Relaxed structures: Si3CGe2

The amount of P in Si3CGe2 was varied, by putting it in place of one Ge atom (site 2 of 2) in cells of 24 and 12 atoms. In each cell the atoms and the lattice relaxed.

P substituting for Ge (site 2 of 2) in Si3CGe2 (P3m1), 12.5% P, relaxed in PBEsol (GPAW):
{"group": "P3m1", "cell": {"a": 7.256, "c": 9.029}, "sites": [["C", "1b", "1/3", "2/3", 0.91], ["C", "3d", 0.3266, 0.1633, 0.9179], ["Ge", "1c", "2/3", "1/3", 0.6052], ["Ge", "3d", 0.1649, 0.3297, 0.5957], ["Ge", "3d", 0.5024, 0.0047, 0.2282], ["P", "1a", 0, 0, 0.2332], ["Si", "1a", 0, 0, 0.97], ["Si", "1b", "1/3", "2/3", 0.6978], ["Si", "1c", "2/3", "1/3", 0.3417], ["Si", "3d", 0.0027, 0.5014, 0.9655], ["Si", "3d", 0.1652, 0.3303, 0.333], ["Si", "3d", 0.3302, 0.1651, 0.7071]]}

P substituting for Ge (site 2 of 2) in Si3CGe2 (P3m1), 25% P, relaxed in PBEsol (GPAW):
12
Lattice="3.5945 0 0 -1.7972 3.1129 0 0 0 18.0217" pbc="T T T"
P 0 0 2.031
Si 0 2.075 2.951
Ge 0 2.075 5.306
Si 1.797 1.038 6.285
C 1.797 1.038 8.189
Si 0 0 8.704
Ge 0 0 11.088
Si 0 2.075 12.084
Ge 0 2.075 14.448
Si 1.797 1.038 15.457
C 1.797 1.038 17.373
Si 0 0 17.732
